Relaxed structures: KCdSb

In KCdSb, every Cd atom was replaced by Mg, Zn or Pb. Each began in the structure of KCdSb, and the atoms and the lattice relaxed within its symmetry.

KCdSb (P4/nmm), relaxed in PBEsol (VASP):
{"group": "P4/nmm", "origin": 2, "cell": {"a": 4.766, "c": 8.222}, "sites": [["Cd", "2a", 0.25, 0.75, 0], ["K", "2c", 0.25, 0.25, 0.3411], ["Sb", "2c", 0.25, 0.25, 0.7886]]}

KCdSb (P4/nmm), relaxed in LDA (GPAW):
{"group": "P4/nmm", "origin": 2, "cell": {"a": 4.676, "c": 8.018}, "sites": [["Cd", "2a", 0.25, 0.75, 0], ["K", "2c", 0.25, 0.25, 0.3411], ["Sb", "2c", 0.25, 0.25, 0.7859]]}

KZnSb (P4/nmm), relaxed in LDA (GPAW):
{"group": "P4/nmm", "origin": 2, "cell": {"a": 4.504, "c": 7.806}, "sites": [["K", "2c", 0.25, 0.25, 0.3381], ["Sb", "2c", 0.25, 0.25, 0.804], ["Zn", "2a", 0.25, 0.75, 0]]}

KPbSb (P4/nmm), relaxed in LDA (GPAW):
{"group": "P4/nmm", "origin": 2, "cell": {"a": 5.258, "c": 7.758}, "sites": [["K", "2c", 0.25, 0.25, 0.336], ["Pb", "2a", 0.25, 0.75, 0], ["Sb", "2c", 0.25, 0.25, 0.7805]]}

KMgSb (P4/nmm), held on the lattice of KCdSb, relaxed in PBEsol (VASP):
{"group": "P4/nmm", "origin": 2, "cell": {"a": 4.776, "c": 8.194}, "sites": [["K", "2c", 0.25, 0.25, 0.3515], ["Mg", "2a", 0.25, 0.75, 0], ["Sb", "2c", 0.25, 0.25, 0.7965]]}

KMgSb (P4/nmm), held on the lattice of KCdSb, relaxed in LDA (GPAW):
{"group": "P4/nmm", "origin": 2, "cell": {"a": 4.683, "c": 7.998}, "sites": [["K", "2c", 0.25, 0.25, 0.3528], ["Mg", "2a", 0.25, 0.75, 0], ["Sb", "2c", 0.25, 0.25, 0.7936]]}
